Relaxed structures: HMnO2

The amount of Zn in HMnO2 was varied, by putting it in place of one Mn atom in cells of 32 and 16 atoms. In each cell the atoms and the lattice relaxed.

HMnO2 (P21/c), spin-polarized, not the ground state, relaxed in PBEsol (VASP):
{"group": "P2_1/c", "cell": {"a": 5.254, "b": 5.171, "c": 5.26, "beta": 113.19}, "sites": [["H", "4e", 0.2279, 0.0183, 0.2635], ["Mn", "4e", 0.2597, 0.5103, 0.2519], ["O", "4e", 0.1285, 0.1261, 0.3686], ["O", "4e", 0.3734, 0.6311, 0.6231]]}

Zn substituting for Mn in HMnO2 (P21/c), 12.5% Zn, spin-polarized, not the ground state, relaxed in PBEsol (VASP):
32
Lattice="3.2066 0.0009 4.8997 -5.2417 5.0249 -0.0727 -5.2494 -5.0319 -0.0694" pbc="T T T"
O -6.274 -1.819 0.533
O -8.795 -0.681 0.498
O -3.509 -0.644 0.544
O -6.141 3.222 0.523
H -6.973 -2.433 1.041
Zn -4.409 -2.46 1.131
Mn -7.084 -0.006 1.09
Mn -4.421 2.553 1.139
Mn -1.836 -0.001 1.159
H -4.546 0.094 1.221
H -1.895 -2.606 1.308
H 0.656 0.084 1.319
O -5.305 0.652 1.718
O -2.607 -3.224 1.794
O -0.097 0.647 1.812
O -2.74 1.801 1.801
O -7.214 -0.701 2.963
O -1.995 -0.706 3.048
O -4.548 3.227 2.964
O -4.607 -1.824 3.074
H -7.948 -0.109 3.443
H -5.352 -2.436 3.509
H -2.717 -0.098 3.522
Mn -2.868 -2.565 3.622
Mn -5.444 -0.005 3.596
Mn -2.864 2.466 3.62
H -0.356 -2.6 3.66
Mn -0.196 -0.001 3.665
O -1.09 -3.217 4.118
O -3.755 0.713 4.203
O -1.147 1.795 4.233
O 1.521 0.731 4.254

Zn substituting for Mn in HMnO2 (P21/c), 25% Zn, spin-polarized, not the ground state, relaxed in PBEsol (VASP):
16
Lattice="-0.0838 -4.9252 0.0557 -5.2176 -0.083 -0.0537 2.043 0.0856 -4.8109" pbc="T T T"
O 0.971 -1.658 -4.173
O -1.485 -0.578 -4.241
H 0.304 -2.317 -3.672
Mn 0.108 -4.846 -3.58
Zn -2.385 -2.411 -3.622
H -2.573 -4.855 -3.535
O -3.358 -4.328 -3.008
O -0.627 -3.208 -2.987
O 0.09 -0.663 -1.775
O -2.575 -1.72 -1.718
H -0.648 -0.084 -1.281
H -3.587 -2.609 -1.164
Mn -0.88 -2.506 -1.208
Mn -3.352 -0.074 -1.223
O -4.3 -3.269 -0.728
O -1.769 -4.255 -0.557
